C18H10Se4 (P-1)

C18H10Se4 was derived from C18H10O4 (P-1) by replacing O by Se.

The geometry is from r2SCAN+D3(BJ) (500 eV cutoff) under symmetry constraints. Values from the hybrid HSE06+D3(BJ) follow a separate relaxation.

Computing times, on virtual CPUs of a shared AMD EPYC server
Method | k-points | One run
r2SCAN+D3(BJ) | 4×4×3 | 97 s on 1 CPU
HISS | 3×3×2 | 42 s on 4 CPUs
HSE06+D3(BJ) | 3×3×2 | 64 s on 2 CPUs
One run is the wall time to compute the 32-atom cell from scratch, at fixed geometry with those k-points, plus any analysis of its bands, orbitals and charges, which differs between methods. Semilocal runs correct the energies, forces and stresses of HISS and HSE06+D3(BJ) for a coarse k-mesh, and a single run's time leaves them out.

An atom moved by 1.0 Å as the cell relaxed, so its bonds may not be those that it was built with. The cell's proportions changed by 79% as it relaxed. The formation energy's elemental references include diamond-cubic C. HSE06+D3(BJ): In tests on layered crystals, this functional made a layer's own lattice about 1% too small, and put the layers about 3% too close. The HSE06+D3(BJ) k-mesh is coarse, which can put its gap about 0.1 eV off.

Triclinic, P-1 (No. 2), with a = 6.960 Å, b = 7.440 Å, c = 7.947 Å, α = 90.1°, β = 106.2°, γ = 98.3°
H 2i (0.103, 0.103, 0.442), 2i (0.199, 0.028, 0.758), 2i (0.445, 0.891, 0.062), 2i (0.187, 0.734, 0.188), 2i (0.002, 0.570, 0.317)
C 2i (0.363, 0.275, 0.269), 2i (0.403, 0.225, 0.450), 2i (0.257, 0.137, 0.524), 2i (0.311, 0.096, 0.699), 2i (0.513, 0.142, 0.801), 2i (0.341, 0.770, 0.269), 2i (0.605, 0.274, 0.554), 2i (0.258, 0.629, 0.533), 2i (0.063, 0.552, 0.457)
Se 2i (0.603, 0.389, 0.227), 2i (0.126, 0.238, 0.102)

Property | Method and value
Band gap (eV) | r2SCAN+D3(BJ) gives 0.65, HSE06+D3(BJ) gives 1.04
Formation energy (eV/atom) | r2SCAN+D3(BJ) gives 0.088, HSE06+D3(BJ) gives 0.144
Volume per atom (Å³) | r2SCAN+D3(BJ) gives 12.21, HSE06+D3(BJ) gives 12.11

In r2SCAN+D3(BJ) the gap is indirect; the valence edge is mainly Se p and C p; the conduction edge is mainly C p and Se p. The machine-learned potential SevenNet-0+D3(BJ) has no result, as it relaxes the crystal to another structure.

At 0 K, r2SCAN+D3(BJ) finds no imaginary vibration at the zone centre. In r2SCAN+D3(BJ) it is unstable against its elements.